Relaxed structures: SmH2

Films of SmH2 were cut with (110), (111) or (311) faces. Each has the bulk's composition, and bare surfaces. The in-plane lattice was held at the bulk's, and all atoms relaxed.

SmH2 (Fm-3m), spin-polarized, relaxed in PBEsol:
{"group": "Fm-3m", "cell": {"a": 5.452}, "sites": [["H", "8c", 0.25, 0.25, 0.25], ["Sm", "4a", 0, 0, 0]]}

SmH2 (Fm-3m), spin-polarized, relaxed in r2SCAN:
{"group": "Fm-3m", "cell": {"a": 5.559}, "sites": [["H", "8c", 0.25, 0.25, 0.25], ["Sm", "4a", 0, 0, 0]]}

The (110) surface of SmH2 (Fm-3m), 9.6 Å film, spin-polarized, relaxed in PBEsol:
15
Lattice="3.8549 0 0 0 5.4516 0 0 0 20.6986" pbc="T T F"
H 0 1.402 6.475
H 0 4.049 6.475
Sm 1.927 2.726 6.642
Sm 0 0 8.394
H 1.927 1.351 8.438
H 1.927 4.101 8.438
H 0 1.351 10.349
Sm 1.927 2.726 10.349
H 0 4.1 10.349
Sm 0 0 12.305
H 1.927 1.351 12.261
H 1.927 4.101 12.261
Sm 1.927 2.726 14.056
H 0 1.402 14.223
H 0 4.049 14.223

The (110) surface of SmH2 (Fm-3m), 9.6 Å film, spin-polarized, relaxed in r2SCAN:
15
Lattice="3.9304 0 0 0 5.5585 0 0 0 20.6986" pbc="T T F"
H 0 1.441 6.4
H 0 4.118 6.4
Sm 1.965 2.779 6.581
Sm 0 0 8.358
H 1.965 1.37 8.394
H 1.965 4.188 8.394
H 0 1.38 10.349
Sm 1.965 2.779 10.349
H 0 4.178 10.349
Sm 0 0 12.341
H 1.965 1.37 12.305
H 1.965 4.188 12.305
Sm 1.965 2.779 14.118
H 0 1.441 14.299
H 0 4.118 14.299

The (111) surface of SmH2 (Fm-3m), 9.4 Å film, spin-polarized, relaxed in PBEsol:
9
Lattice="3.8549 0 0 -1.9274 3.3384 0 0 0 20.8574" pbc="T T F"
H 0 0 6.456
Sm 1.927 1.113 7.328
H 0 2.226 8.069
H 1.927 1.113 9.627
Sm 0 2.226 10.429
H 0 0 11.231
H 0 2.226 12.788
Sm 0 0 13.53
H 1.927 1.113 14.401

The (111) surface of SmH2 (Fm-3m), 9.4 Å film, spin-polarized, relaxed in r2SCAN:
9
Lattice="3.9304 0 0 -1.9652 3.4038 0 0 0 20.8574" pbc="T T F"
H 0 0 6.365
Sm 1.965 1.135 7.266
H 0 2.269 8.019
H 1.965 1.135 9.611
Sm 0 2.269 10.429
H 0 0 11.246
H 0 2.269 12.838
Sm 0 0 13.591
H 1.965 1.135 14.493

The (311) surface of SmH2 (Fm-3m), 8.2 Å film, spin-polarized, relaxed in PBEsol:
15
Lattice="3.8549 0 0 -1.9274 6.3926 0 0 0 20.3861" pbc="T T F"
H 0 5.767 6.55
Sm 0 3.587 7.037
H 0 1.366 7.501
H 1.927 2.984 8.078
Sm 1.927 0.586 8.486
H 0 4.664 9.007
H 1.927 6.385 9.792
Sm 1.927 4.068 10.193
H 1.927 1.751 10.594
H 0 3.472 11.379
Sm 0 1.157 11.9
H 1.927 5.152 12.308
H 1.927 0.378 12.885
Sm 0 4.549 13.349
H 0 2.369 13.836
